Ru4CuAl5 (P-6m2)

Ru4CuAl5 was derived from Ag4CuAl5 (P-6m2; itself made from AgAl by substitution) by replacing Ag by Ru.

Method
We optimised the atoms and lattice with plane-wave PBEsol in Quantum ESPRESSO, keeping the symmetry. For comparison we relaxed it with the machine-learned potential MACE-MPA-0.

Computing times, on virtual CPUs of a shared server
Method | k-points | One run
PBEsol (Quantum ESPRESSO) | 13×13×2 | 2.8 min on 8 CPUs
MACE-MPA-0 | n/a | under 1 s on 1 CPU
One run is the wall time to compute the 10-atom cell from scratch, at fixed geometry with those k-points, plus any analysis of its bands, orbitals and charges, which differs between methods.

The density of states is a broadened average over interpolated bands, and can be 20% or more from the value at the Fermi level itself.

Properties
Property | Method and value
Formation energy (eV/atom) | PBEsol gives −0.382, MACE-MPA-0 gives −0.410
Volume per atom (Å³) | PBEsol gives 13.70, MACE-MPA-0 gives 13.87
Bulk modulus (GPa) | MACE-MPA-0 gives 156
Density of states at E_F (states/eV per atom) | PBEsol gives 0.49

It has no band gap in PBEsol, and the states at the Fermi level are mainly Ru d.

Stability
At 0 K, MACE-MPA-0 finds no imaginary vibration in a supercell of 40 atoms.

Structure
The crystal is hexagonal, P-6m2 (No. 187), with a = 2.851 Å, c = 19.458 Å. Its sites are Al 2g (0, 0, 0.3004), 2g (0, 0, 0.1021), 1b (0, 0, 1/2); Cu 1e (2/3, 1/3, 0); Ru 2i (2/3, 1/3, 0.4002), 2i (2/3, 1/3, 0.2005).